Relaxed structures: Ba2BiTaO6

In Ba2BiTaO6, every Bi atom was replaced by Al or Sb. Each began in the structure of Ba2BiTaO6, and the atoms and the lattice relaxed within its symmetry.

Ba2AlTaO6 (Fm-3m), relaxed in HSE06 (VASP):
{"group": "Fm-3m", "cell": {"a": 7.956}, "sites": [["Al", "4a", 0, 0, 0], ["Ba", "8c", 0.25, 0.25, 0.25], ["O", "24e", 0, 0, 0.2482], ["Ta", "4b", 0, 0, 0.5]]}

Ba2SbTaO6 (C2/m), unstable to distortion according to a learned potential, relaxed in PBEsol (VASP):
{"group": "C2/m", "cell": {"a": 10.315, "b": 5.951, "c": 6.027, "beta": 125.35}, "sites": [["Ba", "4i", 0.2493, 0, 0.7454], ["O", "4i", 0.2328, 0.5, 0.7947], ["O", "8j", 0.0336, 0.264, 0.3026], ["Sb", "2a", 0, 0, 0], ["Ta", "2d", 0, 0.5, 0.5]]}

Ba2SbTaO6 (C2/m), unstable to distortion according to a learned potential, relaxed in r2SCAN (VASP):
{"group": "C2/m", "cell": {"a": 10.384, "b": 5.99, "c": 6.045, "beta": 125.38}, "sites": [["Ba", "4i", 0.2495, 0, 0.7473], ["O", "4i", 0.233, 0.5, 0.7849], ["O", "8j", 0.0274, 0.2648, 0.2958], ["Sb", "2a", 0, 0, 0], ["Ta", "2d", 0, 0.5, 0.5]]}
